Relaxed structures: FeCo5

The amount of Ru in FeCo5 was varied, by putting it in place of one Co atom (site 6 of 10) in cells of 36, 24 and 12 atoms. In each cell the atoms and the lattice relaxed.

FeCo5 (Cm), spin-polarized, relaxed in PBEsol (VASP):
{"group": "Cm", "cell": {"a": 12.76, "b": 2.454, "c": 9.073, "beta": 117.95}, "sites": [["Co", "2a", 0.0686, 0.5, 0.374], ["Co", "2a", 0.0711, 0, 0.8793], ["Co", "2a", 0.0972, 0.5, 0.1257], ["Co", "2a", 0.0973, 0, 0.6251], ["Co", "2a", 0.2349, 0, 0.37], ["Co", "2a", 0.2359, 0.5, 0.8758], ["Co", "2a", 0.2639, 0, 0.1248], ["Co", "2a", 0.4015, 0.5, 0.3708], ["Co", "2a", 0.4048, 0, 0.8801], ["Co", "2a", 0.4301, 0.5, 0.1245], ["Fe", "2a", 0.2628, 0.5, 0.6249], ["Fe", "2a", 0.432, 0, 0.625]]}

Ru substituting for Co (site 6 of 10) in FeCo5 (Cm), 10% Ru, spin-polarized, relaxed in PBEsol (VASP):
12
Lattice="0 -2.4898 0 -6.4308 1.2449 0.0038 -2.1389 1.2449 -8.0063" pbc="T T T"
Co -5.696 0 -6.996
Co -7.835 1.245 -7.018
Co -3.576 1.245 -6.996
Fe -7.127 0 -5.006
Fe -2.886 0 -5.011
Co -5.009 1.245 -4.988
Co -3.569 -1.245 -2.974
Co -5.686 0 -3.004
Co -1.45 0 -3.025
Co -4.957 -1.245 -0.989
Ru -0.721 -1.245 -1.013
Co -2.907 0 -0.994
